Cubic CrNi7 from first principles

The starting structure is a calculated one from the Alexandria database (agm003261462).

We optimised the atoms and lattice with plane-wave r2SCAN in VASP, keeping the symmetry. For comparison we relaxed it with PBEsol (Quantum ESPRESSO), the machine-learned potential SevenNet-0 and r2SCAN-L (VASP).

Computing times, on virtual CPUs of a shared Intel Xeon server
Method | k-points | One run
r2SCAN (VASP) | 10×10×10 | not given
r2SCAN (GPAW) | 10×10×10 | 6.5 min on 8 CPUs
PBEsol (Quantum ESPRESSO) | 10×10×10 | not given
r2SCAN-L (VASP) | 10×10×10 | not given
SevenNet-0 | n/a | under 1 s on 1 CPU
PBEsol+DMFT (w2dynamics) | 14×14×14 | not given
One run is the wall time to compute the 8-atom cell from scratch, at fixed geometry with those k-points, plus any analysis of its bands, orbitals and charges, which differs between methods. DMFT's k-points and times are for primitive cells, which can have fewer atoms, and one run covers its bands and all the iterations of its loop.

r2SCAN tends to overstate a metal's moments. r2SCAN-L is an orbital-free form of r2SCAN, which takes the density's Laplacian in place of the kinetic energy density. The density of states is a broadened average over interpolated bands, and can be 20% or more from the value at the Fermi level itself. Bulk CrNi7 was computed with parallel spins. At its relaxed geometry under PBEsol, the lower of two antiparallel starts ends about 35 meV per magnetic atom higher, and no other order was tried. That test may not hold for r2SCAN, which finds much larger moments.

Property | r2SCAN | PBEsol | SevenNet-0 | r2SCAN-L
Formation energy (eV/atom) | 0.036 | 0.055 | −0.043 | 0.027
Spin moment per atom (μB) | 0.87 | 0.23 | n/a | 0.76
Volume per atom (Å³) | 10.81 | 10.43 | 10.93 | 10.90
Bulk modulus (GPa) | 199 | 234 | 211 | n/a
Density of states at E_F (states/eV per atom) | 1.25 | 1.82 | n/a | 1.44
Shear modulus (GPa) | 100 | 109 | 77 | n/a
Debye temperature from elasticity (K) | 503 | 524 | 445 | n/a

It has no band gap in r2SCAN, and the states at the Fermi level are mainly Ni d. Dynamical mean-field theory (PBEsol+DMFT in w2dynamics; U = 4.5 eV and J = 0.7 eV on Cr d; U = 8.5 eV and J = 0.93 eV on Ni d) describes the paramagnet at 600 K. Such results depend on U and J. The paramagnet is a metal whose carriers scatter off the localised d electrons of Cr, so no mass enhancement is given. It has unscreened d moments of up to 3.1 μB.

At 0 K, SevenNet-0 finds no imaginary vibration in a supercell of 64 atoms. In r2SCAN it is unstable against its elements.

{"space_group": "Fm-3m (No. 225)", "abc_angstrom": [7.019, 7.019, 7.019], "angles": [90, 90, 90], "sites": [["Cr", "4a", 0, 0, 0], ["Ni", "4b", 0, 0, 0.5], ["Ni", "24d", 0, 0.25, 0.25]]}